Monoclinic H2ZnSiO4 from first principles

H2ZnSiO4 was built from H2CdSiO4 (Pm; itself made from HInO2 by substitution) by replacing Cd by Zn.

VASP relaxed the cell in PBEsol, with PBE PAW potentials (H, O, Si, Zn), a 520 eV cutoff, Gaussian smearing of 0.02 eV. That geometry also served for r2SCAN+D3(BJ) (VASP). A copy was also relaxed with the machine-learned potential MACE-MPA-0.

Computing times, on virtual CPUs of a shared server
Method | k-points | One run
PBEsol (VASP) | 6×8×5 | 56 s on 1 CPU
r2SCAN+D3(BJ) (VASP) | 6×8×5 | 4.9 min on 1 CPU
MACE-MPA-0 | n/a | under 1 s on 1 CPU
One run is the wall time to compute the 8-atom cell from scratch, at fixed geometry with those k-points, plus any analysis of its bands, orbitals and charges, which differs between methods.

Monoclinic, Pm (No. 6), with a = 4.325 Å, b = 2.813 Å, c = 4.841 Å, β = 94.0°
H 1a (0.787, 0, 0.511), 1b (0.215, 1/2, 0.019)
O 1a (0.491, 0, 0.385), 1b (0.454, 1/2, 0.828), 1a (0.017, 0, 0.612), 1b (0.045, 1/2, 0.170)
Si 1b (0.265, 1/2, 0.502)
Zn 1a (0.725, 0, 0.009)

Zn has 5 O at 2.00 to 2.14 Å; Si has 6 O at 1.73 to 1.87 Å.

Band gap (eV): PBEsol gives 3.26, r2SCAN+D3(BJ) gives 4.03
Formation energy (eV/atom): PBEsol gives −1.804, MACE-MPA-0 gives −1.809
Volume per atom (Å³): PBEsol gives 7.34, MACE-MPA-0 gives 7.80
Bulk modulus (GPa): MACE-MPA-0 gives 108
Harmonic-mean electron mass (m_e): PBEsol gives 0.359
Harmonic-mean hole mass (m_e): PBEsol gives 1.31

In PBEsol the gap is indirect; the valence edge is mainly O p and Zn d; the conduction edge is mainly O s, Zn s and Si s.

At 0 K, MACE-MPA-0 finds no imaginary vibration in a supercell of 64 atoms.